Relaxed structures: TiAgAl2

One point defect at a time was put into TiAgAl2: Al vacancy (next to 8 Al and 4 Ti); Al vacancy (next to 4 Ag and 8 Al); Ag vacancy. The perfect cell has 32 atoms. Its lattice was held, and the atoms relaxed.

TiAgAl2 (P4mm), relaxed in r2SCAN:
{"group": "P4mm", "cell": {"a": 2.975, "c": 7.349}, "sites": [["Ag", "1a", 0, 0, 0.5145], ["Al", "1a", 0, 0, 0.0008], ["Al", "1b", 0.5, 0.5, 0.7498], ["Ti", "1b", 0.5, 0.5, 0.2348]]}

TiAgAl2 (P4mm), relaxed in PBEsol:
{"group": "P4mm", "cell": {"a": 2.982, "c": 7.228}, "sites": [["Ag", "1a", 0, 0, 0.5138], ["Al", "1a", 0, 0, 0.0029], ["Al", "1b", 0.5, 0.5, 0.7466], ["Ti", "1b", 0.5, 0.5, 0.2367]]}

TiAgAl2 (P4mm), relaxed in r2SCAN+D3(BJ)-ATM:
{"group": "P4mm", "cell": {"a": 2.964, "c": 7.307}, "sites": [["Ag", "1a", 0, 0, 0.5149], ["Al", "1a", 0, 0, 0.0004], ["Al", "1b", 0.5, 0.5, 0.75], ["Ti", "1b", 0.5, 0.5, 0.2347]]}

A neutral Al vacancy (next to 8 Al and 4 Ti) in TiAgAl2 (P4mm), 32-atom cell, relaxed in r2SCAN:
{"group": "I4mm", "cell": {"a": 8.414, "c": 14.697}, "sites": [["Ag", "2a", 0, 0, 0.2379], ["Ag", "2a", 0, 0, 0.7576], ["Ag", "4b", 0, 0.5, 0.2361], ["Ag", "8c", 0.248, 0.248, 0.2435], ["Al", "2a", 0, 0, 0.4975], ["Al", "4b", 0, 0.5, 0.0043], ["Al", "8c", 0.2417, 0.2417, 0.5015], ["Al", "8d", 0, 0.2367, 0.1133], ["Al", "8d", 0, 0.2425, 0.6304], ["Ti", "8d", 0, 0.2511, 0.8884], ["Ti", "8d", 0, 0.2522, 0.38]]}

A neutral Al vacancy (next to 8 Al and 4 Ti) in TiAgAl2 (P4mm), 32-atom cell, relaxed in PBEsol:
{"group": "I4mm", "cell": {"a": 8.433, "c": 14.456}, "sites": [["Ag", "2a", 0, 0, 0.2397], ["Ag", "2a", 0, 0, 0.7579], ["Ag", "4b", 0, 0.5, 0.2361], ["Ag", "8c", 0.2478, 0.2478, 0.2438], ["Al", "2a", 0, 0, 0.4956], ["Al", "4b", 0, 0.5, 0.0037], ["Al", "8c", 0.2416, 0.2416, 0.5005], ["Al", "8d", 0, 0.236, 0.1144], ["Al", "8d", 0, 0.2423, 0.6322], ["Ti", "8d", 0, 0.2508, 0.8874], ["Ti", "8d", 0, 0.253, 0.3789]]}

A neutral Al vacancy (next to 8 Al and 4 Ti) in TiAgAl2 (P4mm), 32-atom cell, relaxed in r2SCAN+D3(BJ)-ATM:
{"group": "I4mm", "cell": {"a": 8.384, "c": 14.614}, "sites": [["Ag", "2a", 0, 0, 0.2381], ["Ag", "2a", 0, 0, 0.7571], ["Ag", "4b", 0, 0.5, 0.236], ["Ag", "8c", 0.2478, 0.2478, 0.2432], ["Al", "2a", 0, 0, 0.4978], ["Al", "4b", 0, 0.5, 0.0046], ["Al", "8c", 0.2417, 0.2417, 0.5017], ["Al", "8d", 0, 0.2364, 0.1131], ["Al", "8d", 0, 0.2426, 0.6304], ["Ti", "8d", 0, 0.2508, 0.8884], ["Ti", "8d", 0, 0.2522, 0.3801]]}

A neutral Al vacancy (next to 4 Ag and 8 Al) in TiAgAl2 (P4mm), 32-atom cell, relaxed in r2SCAN:
{"group": "I4mm", "cell": {"a": 8.414, "c": 14.697}, "sites": [["Ag", "8d", 0, 0.2459, 0.2377], ["Ag", "8d", 0, 0.2543, 0.744], ["Al", "2a", 0, 0, 0.6311], ["Al", "4b", 0, 0.5, 0.1214], ["Al", "8c", 0.2493, 0.2493, 0.6259], ["Al", "8d", 0, 0.2415, 0.0031], ["Al", "8d", 0, 0.2447, 0.5002], ["Ti", "2a", 0, 0, 0.3775], ["Ti", "2a", 0, 0, 0.8766], ["Ti", "4b", 0, 0.5, 0.3863], ["Ti", "8c", 0.2487, 0.2487, 0.3823]]}

A neutral Al vacancy (next to 4 Ag and 8 Al) in TiAgAl2 (P4mm), 32-atom cell, relaxed in PBEsol:
{"group": "I4mm", "cell": {"a": 8.433, "c": 14.456}, "sites": [["Ag", "8d", 0, 0.2449, 0.2385], ["Ag", "8d", 0, 0.2552, 0.7442], ["Al", "2a", 0, 0, 0.6335], ["Al", "4b", 0, 0.5, 0.123], ["Al", "8c", 0.2496, 0.2496, 0.1277], ["Al", "8d", 0, 0.2409, 0.0019], ["Al", "8d", 0, 0.2452, 0.4997], ["Ti", "2a", 0, 0, 0.377], ["Ti", "2a", 0, 0, 0.8748], ["Ti", "4b", 0, 0.5, 0.385], ["Ti", "8c", 0.2485, 0.2485, 0.3812]]}

A neutral Al vacancy (next to 4 Ag and 8 Al) in TiAgAl2 (P4mm), 32-atom cell, relaxed in r2SCAN+D3(BJ)-ATM:
{"group": "I4mm", "cell": {"a": 8.384, "c": 14.614}, "sites": [["Ag", "8d", 0, 0.2455, 0.2373], ["Ag", "8d", 0, 0.2545, 0.7439], ["Al", "2a", 0, 0, 0.6313], ["Al", "4b", 0, 0.5, 0.1213], ["Al", "8c", 0.2491, 0.2491, 0.6258], ["Al", "8d", 0, 0.2412, 0.0035], ["Al", "8d", 0, 0.2446, 0.5004], ["Ti", "2a", 0, 0, 0.3774], ["Ti", "2a", 0, 0, 0.8765], ["Ti", "4b", 0, 0.5, 0.3863], ["Ti", "8c", 0.2487, 0.2487, 0.3823]]}

A neutral Ag vacancy in TiAgAl2 (P4mm), 32-atom cell, relaxed in r2SCAN:
{"group": "I4mm", "cell": {"a": 8.414, "c": 14.697}, "sites": [["Ag", "2a", 0, 0, 0.7464], ["Ag", "4b", 0, 0.5, 0.2371], ["Ag", "8c", 0.25, 0.25, 0.2426], ["Al", "2a", 0, 0, 0.0004], ["Al", "2a", 0, 0, 0.4926], ["Al", "4b", 0, 0.5, 0.0035], ["Al", "8c", 0.2499, 0.2499, 0.9994], ["Al", "8d", 0, 0.2365, 0.1314], ["Al", "8d", 0, 0.2438, 0.6239], ["Ti", "8d", 0, 0.2522, 0.8823], ["Ti", "8d", 0, 0.2531, 0.3793]]}

A neutral Ag vacancy in TiAgAl2 (P4mm), 32-atom cell, relaxed in PBEsol:
{"group": "I4mm", "cell": {"a": 8.433, "c": 14.456}, "sites": [["Ag", "2a", 0, 0, 0.7472], ["Ag", "4b", 0, 0.5, 0.2368], ["Ag", "8c", 0.2486, 0.2486, 0.7431], ["Al", "2a", 0, 0, 0.4915], ["Al", "2a", 0, 0, 0.999], ["Al", "4b", 0, 0.5, 0.0027], ["Al", "8c", 0.2498, 0.2498, 0.9982], ["Al", "8d", 0, 0.2343, 0.1345], ["Al", "8d", 0, 0.2439, 0.6252], ["Ti", "8d", 0, 0.2523, 0.3778], ["Ti", "8d", 0, 0.2526, 0.881]]}

A neutral Ag vacancy in TiAgAl2 (P4mm), 32-atom cell, relaxed in r2SCAN+D3(BJ)-ATM:
{"group": "I4mm", "cell": {"a": 8.384, "c": 14.614}, "sites": [["Ag", "2a", 0, 0, 0.7466], ["Ag", "4b", 0, 0.5, 0.2368], ["Ag", "8c", 0.2499, 0.2499, 0.2425], ["Al", "2a", 0, 0, 0.0002], ["Al", "2a", 0, 0, 0.4928], ["Al", "4b", 0, 0.5, 0.0039], ["Al", "8c", 0.2499, 0.2499, 0.9996], ["Al", "8d", 0, 0.2361, 0.1314], ["Al", "8d", 0, 0.2436, 0.6239], ["Ti", "8d", 0, 0.2525, 0.8822], ["Ti", "8d", 0, 0.2529, 0.3791]]}
